Relaxed structures: Ca4In2N

One point defect at a time was put into Ca4In2N: N vacancy; In vacancy; C interstitial. The perfect cell has 28 atoms. Its lattice was held, and the atoms relaxed.

Ca4In2N (I41/amd), relaxed in PBEsol:
{"group": "I4_1/amd", "origin": 2, "cell": {"a": 4.855, "c": 28.676}, "sites": [["Ca", "8e", 0, 0.25, 0.1256], ["Ca", "8e", 0, 0.25, 0.2936], ["In", "8e", 0, 0.25, 0.7848], ["N", "4b", 0, 0.25, 0.375]]}

A neutral N vacancy in Ca4In2N (I41/amd), 28-atom cell, relaxed in PBEsol:
{"group": "C222", "cell": {"a": 6.867, "b": 28.676, "c": 6.867}, "sites": [["Ca", "4g", 0, 0.0835, 0], ["Ca", "4g", 0, 0.2495, 0], ["Ca", "4h", 0, 0.2518, 0.5], ["Ca", "4h", 0, 0.4123, 0.5], ["Ca", "8l", 0.2409, 0.0001, 0.2409], ["Ca", "8l", 0.246, 0.1689, 0.2482], ["In", "4g", 0, 0.4109, 0], ["In", "4h", 0, 0.0888, 0.5], ["In", "8l", 0.2493, 0.1605, 0.751], ["N", "2a", 0, 0, 0], ["N", "4k", 0.25, 0.25, 0.2501]]}

A neutral In vacancy in Ca4In2N (I41/amd), 28-atom cell, relaxed in PBEsol:
27
Lattice="-4.8554 4.8554 0 -4.8554 -4.8554 0 2.4277 2.4277 14.3379" pbc="T T T"
Ca -4.856 -2.483 0.087
Ca -7.324 -0.001 0.088
Ca -2.386 0.001 0.088
Ca -4.855 2.483 0.087
Ca -2.428 -2.428 2.361
Ca -2.428 2.428 2.371
In -4.855 0 2.539
In 0 0 2.587
In -4.854 -2.427 4.55
In -4.857 2.427 4.55
Ca -7.27 0.022 4.811
Ca -2.441 -0.022 4.811
Ca -2.428 2.428 7.039
Ca -2.428 -2.428 7.159
Ca -4.855 0 7.191
N -2.427 0.022 7.156
Ca 0 0 7.173
N -2.428 4.833 7.156
Ca -2.424 0.108 9.484
Ca -2.432 4.747 9.484
In -4.964 2.427 9.718
In 0.109 2.428 9.718
In -2.428 -2.428 11.777
Ca -4.855 0 12.007
Ca 0 0 12.008
N -4.855 0 14.318
N 0 0 14.316

A neutral C interstitial in Ca4In2N (I41/amd), 28-atom cell, relaxed in PBEsol:
29
Lattice="-4.8554 4.8554 0 -4.8554 -4.8554 0 2.4277 2.4277 14.3379" pbc="T T T"
Ca -7.279 -0.004 0.008
Ca -2.43 -0.003 0.005
N -2.426 2.421 -0.001
Ca -2.455 -2.429 2.297
Ca -2.406 2.425 2.303
In -4.861 -0.009 2.527
In -0.001 0.01 2.528
In -4.858 2.427 4.431
In -4.863 -2.435 4.507
Ca -7.279 0.018 4.77
Ca -2.436 -0.025 4.772
Ca -6.607 2.161 7.139
Ca -3.128 2.754 7.125
Ca -4.904 -0.56 7.198
N -2.292 -0.607 7.204
N -7.273 0.024 7.18
C -2.566 0.619 7.188
Ca 0.043 0.575 7.196
Ca -2.417 -0.025 9.596
Ca -2.423 4.862 9.561
In -4.836 2.415 9.867
In -0.009 2.423 9.873
In -7.268 2.419 11.814
In -2.434 2.417 11.807
Ca -4.866 -0.01 12.025
Ca -4.839 4.849 12.023
Ca -2.427 -0.005 14.291
N 0.001 0 14.334
Ca -2.427 4.854 14.33
